IrIn2Sn2 (Aea2)

This crystal was built from IrSn4 (Ccce) by making a 1 + 1 superlattice of Sn and In (010) planes.

How was it computed?
PBEsol: plane-wave DFT (GPAW), gave the structure
HSE06: hybrid DFT (VASP), at the PBEsol geometry
PET-MAD-S 1.6: machine-learned potential, relaxed for itself
HSEsol: hybrid DFT (VASP), at the PBEsol geometry

Computing times, on virtual CPUs of a shared Intel Xeon server
Method | k-points | One run
PBEsol (GPAW) | 5×6×6 | 1.8 min on 8 CPUs
r2SCAN (VASP) | 5×6×6 | not given
HSE06 (VASP) | 6×6×6 | not given
HSEsol (VASP) | 6×6×6 | not given
PET-MAD-S 1.6 | n/a | under 1 s on 1 CPU
One run is the wall time to compute the 10-atom cell from scratch, at fixed geometry with those k-points, plus any analysis of its bands, orbitals and charges, which differs between methods. HSE06 (VASP) takes its exact exchange from every second k-point along each axis. HSEsol (VASP) takes its exact exchange from every second k-point along each axis.

HSE06 tends to make a metal's bands too wide and its moments too large, so a GGA is often nearer to measurement. HSEsol tends to make a metal's bands too wide and its moments too large, so a GGA is often nearer to measurement. HSEsol is HSE06's screened hybrid on PBEsol in place of PBE. The density of states is a broadened average over interpolated bands, and can be 20% or more from the value at the Fermi level itself.

Where are the atoms?
The crystal is orthorhombic (Aea2). Its primitive cell in extended XYZ format, in Å:
10
Lattice="6.209 0 0 0 6.1821 0 0 3.0911 6.0062" pbc="T T T"
In 4.847 4.45 4.427
In 4.466 7.541 4.427
In 1.743 4.823 4.427
In 1.361 7.914 4.427
Sn 4.251 1.932 1.55
Sn 5.062 5.023 1.55
Sn 1.147 1.159 1.55
Sn 1.957 4.25 1.55
Ir 3.104 6.182 0.058
Ir 0 3.091 0.058

What does the calculation predict?
Property | Method and value
Formation energy (eV/atom) | PBEsol gives −0.147, PET-MAD-S 1.6 gives −0.186
Volume per atom (Å³) | PBEsol gives 23.05, PET-MAD-S 1.6 gives 24.19
Bulk modulus (GPa) | PET-MAD-S 1.6 gives 78
Density of states within 0.4 eV of E_F (states/eV per atom) | PBEsol gives 0.48, HSE06 gives 0.36, HSEsol gives 0.37

It has no band gap in PBEsol. It has none in HSE06 or HSEsol either. mBEEF in the program VASP has no result, as its relaxation didn't settle in 14 steps.

What is known of its stability?
At 0 K, PET-MAD-S 1.6 finds no imaginary vibration in a supercell of 80 atoms. r2SCAN in the program VASP relaxes the crystal into a higher symmetry, or very nearly so.